Relaxed structures: Al

One point defect at a time was put into pure Al: Al vacancy; Al interstitial; N interstitial. The perfect cell has 36 atoms. Its lattice was held, and the atoms relaxed.

A neutral Al vacancy in Al (Fm-3m), 36-atom cell, relaxed in PBEsol:
{"group": "I4/mmm", "cell": {"a": 12.044, "c": 8.029}, "sites": [["Al", "2b", 0, 0, 0.5], ["Al", "4d", 0, 0.5, 0.25], ["Al", "8h", 0.1635, 0.1635, 0], ["Al", "8h", 0.1672, 0.1672, 0.5], ["Al", "8i", 0, 0.3334, 0], ["Al", "8j", 0, 0.3309, 0.5], ["Al", "16k", 0.1669, 0.3331, 0.25], ["Al", "16n", 0, 0.1633, 0.2453]]}

A neutral Al interstitial in Al (Fm-3m), 36-atom cell, relaxed in PBEsol:
{"group": "Immm", "cell": {"a": 8.029, "b": 12.044, "c": 12.044}, "sites": [["Al", "2c", 0, 0, 0.5], ["Al", "4e", 0.2419, 0.5, 0.5], ["Al", "4g", 0, 0.1676, 0], ["Al", "4h", 0, 0.3332, 0.5], ["Al", "4i", 0, 0, 0.1521], ["Al", "4j", 0, 0.5, 0.0985], ["Al", "4j", 0, 0.5, 0.3294], ["Al", "8l", 0, 0.1689, 0.3446], ["Al", "8l", 0, 0.3103, 0.1795], ["Al", "8m", 0.2128, 0, 0.3194], ["Al", "8n", 0.2336, 0.3438, 0], ["Al", "16o", 0.2482, 0.3336, 0.3372]]}

A neutral N interstitial in Al (Fm-3m), 36-atom cell, relaxed in PBEsol:
{"group": "I-42m", "cell": {"a": 12.044, "c": 8.029}, "sites": [["Al", "8i", 0.0839, 0.0839, 0.8765], ["Al", "8i", 0.0892, 0.0892, 0.3663], ["Al", "8i", 0.2494, 0.2494, 0.8749], ["Al", "16j", 0.0824, 0.4165, 0.874], ["Al", "16j", 0.083, 0.2509, 0.1236], ["Al", "16j", 0.0839, 0.252, 0.6238], ["N", "2b", 0, 0, 0.5]]}
